Relaxed structures: Sr5Ga5Sn

In Sr5Ga5Sn, every Sn atom was replaced by Si or Pb. Each began in the structure of Sr5Ga5Sn, and the atoms and the lattice relaxed within its symmetry.

Sr5Ga5Sn (P-6m2), relaxed in PBEsol (VASP):
{"group": "P-6m2", "cell": {"a": 5.711, "c": 10.406}, "sites": [["Ga", "2i", "2/3", "1/3", 0.3084], ["Ga", "3k", 0.0194, 0.5097, 0.5], ["Sn", "1a", 0, 0, 0], ["Sr", "1e", "2/3", "1/3", 0], ["Sr", "2g", 0, 0, 0.3296], ["Sr", "2h", "1/3", "2/3", 0.1988]]}

Sr5Ga5Si (P-6m2), relaxed in PBEsol (VASP):
{"group": "P-6m2", "cell": {"a": 5.635, "c": 10.302}, "sites": [["Ga", "2i", "2/3", "1/3", 0.3064], ["Ga", "3k", 0.0183, 0.5092, 0.5], ["Si", "1a", 0, 0, 0], ["Sr", "1e", "2/3", "1/3", 0], ["Sr", "2g", 0, 0, 0.3223], ["Sr", "2h", "1/3", "2/3", 0.1944]]}

Sr5Ga5Pb (P-6m2), relaxed in PBEsol (VASP):
{"group": "P-6m2", "cell": {"a": 5.731, "c": 10.43}, "sites": [["Ga", "2i", "2/3", "1/3", 0.3088], ["Ga", "3k", 0.0197, 0.5099, 0.5], ["Pb", "1a", 0, 0, 0], ["Sr", "1e", "2/3", "1/3", 0], ["Sr", "2g", 0, 0, 0.331], ["Sr", "2h", "1/3", "2/3", 0.2012]]}
